Hg3ZnSe4 (P3m1)

Hg3ZnSe4 was modelled from Cd3ZnSe4 (P3m1; itself made from CdSe by substitution) by replacing Cd by Hg.

The geometry is from PBEsol (VASP, 450 eV cutoff) under symmetry constraints. Single-point runs followed with the hybrid HSE06 (VASP). Values from the machine-learned potential PET-OMAD-S follow a separate relaxation.

Computing times, on virtual CPUs of a shared server
Method | k-points | One run
PBEsol (VASP) | 7×7×2 | 94 s on 1 CPU
revTPSS (VASP) | 7×7×2 | 7.9 min on 2 CPUs
HSE06 (VASP) | 4×4×1 | 3.9 min on 2 CPUs
PET-OMAD-S | n/a | under 1 s on 1 CPU
One run is the wall time to compute the 8-atom cell from scratch, at fixed geometry with those k-points, plus any analysis of its bands, orbitals and charges, which differs between methods.

Spin-orbit coupling is left out of the properties listed below, though the crystal holds Hg.

Property | Method and value
Band gap (eV) | PBEsol gives 0.00, HSE06 gives 0.30
Formation energy (eV/atom) | PBEsol gives −0.286, PET-OMAD-S gives −0.296
Volume per atom (Å³) | PBEsol gives 27.33, PET-OMAD-S gives 27.13
Bulk modulus (GPa) | PET-OMAD-S gives 52

It has no band gap in PBEsol.

At 0 K, PET-OMAD-S finds no imaginary vibration in a supercell of 32 atoms.

The crystal is trigonal (P3m1). Its primitive cell in extended XYZ format, in Å:
8
Lattice="4.2443 0 0 -2.1221 3.6756 0 0 0 14.0146" pbc="T T T"
Zn 0 0 10.49
Se 0 0 6.172
Se 2.122 1.225 2.548
Se 0 0 12.941
Se 2.122 1.225 9.819
Hg 0 0 3.531
Hg 2.122 1.225 7.169
Hg 2.122 1.225 13.923

Zn has 4 Se at 2.45 to 2.54 Å; Hg has 4 Se at 2.64 to 2.65 Å.